Relaxed structures: Cu3In

Hydrostatic pressure was applied to Cu3In. The atoms and the lattice relaxed at each pressure.

Cu3In (P-3m1), unstable to distortion according to a learned potential, relaxed in LDA (VASP):
{"group": "P-3m1", "cell": {"a": 2.8, "c": 8.156}, "sites": [["Cu", "1a", 0, 0, 0], ["Cu", "2d", "1/3", "2/3", 0.2264], ["In", "1b", 0, 0, 0.5]]}

Cu3In (P-3m1), at 2 GPa, relaxed in LDA (VASP):
{"group": "P-3m1", "cell": {"a": 2.782, "c": 8.136}, "sites": [["Cu", "1a", 0, 0, 0], ["Cu", "2d", "1/3", "2/3", 0.2268], ["In", "1b", 0, 0, 0.5]]}

Cu3In (P-3m1), at 4 GPa, relaxed in LDA (VASP):
{"group": "P-3m1", "cell": {"a": 2.766, "c": 8.113}, "sites": [["Cu", "1a", 0, 0, 0], ["Cu", "2d", "1/3", "2/3", 0.2272], ["In", "1b", 0, 0, 0.5]]}

Cu3In (P-3m1), at 6 GPa, relaxed in LDA (VASP):
{"group": "P-3m1", "cell": {"a": 2.751, "c": 8.09}, "sites": [["Cu", "1a", 0, 0, 0], ["Cu", "2d", "1/3", "2/3", 0.2275], ["In", "1b", 0, 0, 0.5]]}
